AuSbBiCl (P3m1)

AuSbBiCl was derived from AuSbAsCl (P3m1; itself made from ZnS by substitution) by replacing As by Bi.

How was it computed?
We optimised the atoms and lattice with plane-wave PBE+D3(BJ) in VASP, keeping the symmetry.

Computing times, on virtual CPUs of a shared server
Method | k-points | One run
PBE+D3(BJ) (VASP) | 10×10×2 | 3.5 min on 1 CPU
r2SCAN+rVV10 (VASP) | 10×10×2 | 41 min on 1 CPU
One run is the wall time to compute the 8-atom cell from scratch, at fixed geometry with those k-points, plus any analysis of its bands, orbitals and charges, which differs between methods.

An atom moved by 0.8 Å as the cell relaxed, so its bonds may not be those that it was built with. The cell's proportions changed by 29% as it relaxed. A machine-learned potential finds that this structure, once disturbed, distorts and gains at least 127 meV per atom. The density of states is a broadened average over interpolated bands, and can be 20% or more from the value at the Fermi level itself.

Where are the atoms?
data_AuSbBiCl
_symmetry_space_group_name_H-M 'P3m1'
_symmetry_Int_Tables_number 156
_cell_length_a 3.354
_cell_length_b 3.354
_cell_length_c 20.752
_cell_angle_alpha 90
_cell_angle_beta 90
_cell_angle_gamma 120
loop_
_atom_site_label
_atom_site_fract_x
_atom_site_fract_y
_atom_site_fract_z
Cl1 0.3333 0.6667 0.6716
Cl2 0.3333 0.6667 0.1396
Bi1 0 0 0.9176
Bi2 0.6667 0.3333 0.4019
Sb1 0.6667 0.3333 0.2558
Sb2 0.3333 0.6667 0.5541
Au1 0 0 0.7845
Au2 0.3333 0.6667 0.0249

What does the calculation predict?
Property | PBE+D3(BJ)
Formation energy (eV/atom) | 0.012
Volume per atom (Å³) | 25.28
Density of states at E_F (states/eV per atom) | 0.34

It has no band gap in PBE+D3(BJ). With 13×13×3 k-points in place of 10×10×2, PBE+D3(BJ) gives a density of states at E_F of 0.38 states/eV per atom.